Relaxed structures: YHf2Rh3

In YHf2Rh3, every Hf atom was replaced by Sc, Ti or Zr. Each began in the structure of YHf2Rh3, and the atoms and the lattice relaxed within its symmetry.

YHf2Rh3 (P4/mmm), relaxed in PBEsol (our DFT code):
{"group": "P4/mmm", "cell": {"a": 3.208, "c": 10.404}, "sites": [["Hf", "2g", 0, 0, 0.3395], ["Rh", "1d", 0.5, 0.5, 0.5], ["Rh", "2h", 0.5, 0.5, 0.1964], ["Y", "1a", 0, 0, 0]]}

YHf2Rh3 (P4/mmm), relaxed in LDA (VASP):
{"group": "P4/mmm", "cell": {"a": 3.177, "c": 10.322}, "sites": [["Hf", "2g", 0, 0, 0.3396], ["Rh", "1d", 0.5, 0.5, 0.5], ["Rh", "2h", 0.5, 0.5, 0.1965], ["Y", "1a", 0, 0, 0]]}

YHf2Rh3 (P4/mmm), relaxed in SCAN (VASP):
{"group": "P4/mmm", "cell": {"a": 3.205, "c": 10.468}, "sites": [["Hf", "2g", 0, 0, 0.3401], ["Rh", "1d", 0.5, 0.5, 0.5], ["Rh", "2h", 0.5, 0.5, 0.2015], ["Y", "1a", 0, 0, 0]]}

YHf2Rh3 (P4/mmm), relaxed in MS-B86bl (VASP):
{"group": "P4/mmm", "cell": {"a": 3.222, "c": 10.517}, "sites": [["Hf", "2g", 0, 0, 0.3404], ["Rh", "1d", 0.5, 0.5, 0.5], ["Rh", "2h", 0.5, 0.5, 0.2009], ["Y", "1a", 0, 0, 0]]}

YSc2Rh3 (P4/mmm), relaxed in LDA (VASP):
{"group": "P4/mmm", "cell": {"a": 3.213, "c": 9.745}, "sites": [["Rh", "1d", 0.5, 0.5, 0.5], ["Rh", "2h", 0.5, 0.5, 0.1835], ["Sc", "2g", 0, 0, 0.3392], ["Y", "1a", 0, 0, 0]]}

YSc2Rh3 (P4/mmm), relaxed in SCAN (VASP):
{"group": "P4/mmm", "cell": {"a": 3.257, "c": 9.881}, "sites": [["Rh", "1d", 0.5, 0.5, 0.5], ["Rh", "2h", 0.5, 0.5, 0.1834], ["Sc", "2g", 0, 0, 0.3386], ["Y", "1a", 0, 0, 0]]}

YSc2Rh3 (P4/mmm), relaxed in MS-B86bl (VASP):
{"group": "P4/mmm", "cell": {"a": 3.282, "c": 9.946}, "sites": [["Rh", "1d", 0.5, 0.5, 0.5], ["Rh", "2h", 0.5, 0.5, 0.1823], ["Sc", "2g", 0, 0, 0.3389], ["Y", "1a", 0, 0, 0]]}

YTi2Rh3 (P4/mmm), relaxed in LDA (VASP):
{"group": "P4/mmm", "cell": {"a": 3.04, "c": 10.188}, "sites": [["Rh", "1d", 0.5, 0.5, 0.5], ["Rh", "2h", 0.5, 0.5, 0.209], ["Ti", "2g", 0, 0, 0.3438], ["Y", "1a", 0, 0, 0]]}

YTi2Rh3 (P4/mmm), relaxed in SCAN (VASP):
{"group": "P4/mmm", "cell": {"a": 3.075, "c": 10.316}, "sites": [["Rh", "1d", 0.5, 0.5, 0.5], ["Rh", "2h", 0.5, 0.5, 0.2117], ["Ti", "2g", 0, 0, 0.3448], ["Y", "1a", 0, 0, 0]]}

YTi2Rh3 (P4/mmm), relaxed in MS-B86bl (VASP):
{"group": "P4/mmm", "cell": {"a": 3.094, "c": 10.375}, "sites": [["Rh", "1d", 0.5, 0.5, 0.5], ["Rh", "2h", 0.5, 0.5, 0.2109], ["Ti", "2g", 0, 0, 0.3435], ["Y", "1a", 0, 0, 0]]}

YZr2Rh3 (P4/mmm), relaxed in PBEsol (our DFT code):
{"group": "P4/mmm", "cell": {"a": 3.234, "c": 10.345}, "sites": [["Rh", "1d", 0.5, 0.5, 0.5], ["Rh", "2h", 0.5, 0.5, 0.1911], ["Y", "1a", 0, 0, 0], ["Zr", "2g", 0, 0, 0.3386]]}

YZr2Rh3 (P4/mmm), relaxed in LDA (VASP):
{"group": "P4/mmm", "cell": {"a": 3.207, "c": 10.279}, "sites": [["Rh", "1d", 0.5, 0.5, 0.5], ["Rh", "2h", 0.5, 0.5, 0.1894], ["Y", "1a", 0, 0, 0], ["Zr", "2g", 0, 0, 0.3385]]}

YZr2Rh3 (P4/mmm), relaxed in SCAN (VASP):
{"group": "P4/mmm", "cell": {"a": 3.254, "c": 10.428}, "sites": [["Rh", "1d", 0.5, 0.5, 0.5], ["Rh", "2h", 0.5, 0.5, 0.1951], ["Y", "1a", 0, 0, 0], ["Zr", "2g", 0, 0, 0.3387]]}

YZr2Rh3 (P4/mmm), relaxed in MS-B86bl (VASP):
{"group": "P4/mmm", "cell": {"a": 3.266, "c": 10.458}, "sites": [["Rh", "1d", 0.5, 0.5, 0.5], ["Rh", "2h", 0.5, 0.5, 0.1944], ["Y", "1a", 0, 0, 0], ["Zr", "2g", 0, 0, 0.3389]]}

YTi2Rh3 (P4/mmm), held on the lattice of YHf2Rh3, relaxed in r2SCAN (our DFT code):
{"group": "P4/mmm", "cell": {"a": 3.229, "c": 10.527}, "sites": [["Rh", "1d", 0.5, 0.5, 0.5], ["Rh", "2h", 0.5, 0.5, 0.2183], ["Ti", "2g", 0, 0, 0.3449], ["Y", "1a", 0, 0, 0]]}

YTi2Rh3 (P4/mmm), held on the lattice of YHf2Rh3, relaxed in PBEsol (our DFT code):
{"group": "P4/mmm", "cell": {"a": 3.208, "c": 10.404}, "sites": [["Rh", "1d", 0.5, 0.5, 0.5], ["Rh", "2h", 0.5, 0.5, 0.2168], ["Ti", "2g", 0, 0, 0.3451], ["Y", "1a", 0, 0, 0]]}

YTi2Rh3 (P4/mmm), held on the lattice of YHf2Rh3, relaxed in LDA (VASP):
{"group": "P4/mmm", "cell": {"a": 3.176, "c": 10.324}, "sites": [["Rh", "1d", 0.5, 0.5, 0.5], ["Rh", "2h", 0.5, 0.5, 0.2167], ["Ti", "2g", 0, 0, 0.3451], ["Y", "1a", 0, 0, 0]]}

YTi2Rh3 (P4/mmm), held on the lattice of YHf2Rh3, relaxed in SCAN (VASP):
{"group": "P4/mmm", "cell": {"a": 3.205, "c": 10.469}, "sites": [["Rh", "1d", 0.5, 0.5, 0.5], ["Rh", "2h", 0.5, 0.5, 0.2165], ["Ti", "2g", 0, 0, 0.3435], ["Y", "1a", 0, 0, 0]]}

YTi2Rh3 (P4/mmm), held on the lattice of YHf2Rh3, relaxed in MS-B86bl (VASP):
{"group": "P4/mmm", "cell": {"a": 3.222, "c": 10.518}, "sites": [["Rh", "1d", 0.5, 0.5, 0.5], ["Rh", "2h", 0.5, 0.5, 0.2171], ["Ti", "2g", 0, 0, 0.3452], ["Y", "1a", 0, 0, 0]]}
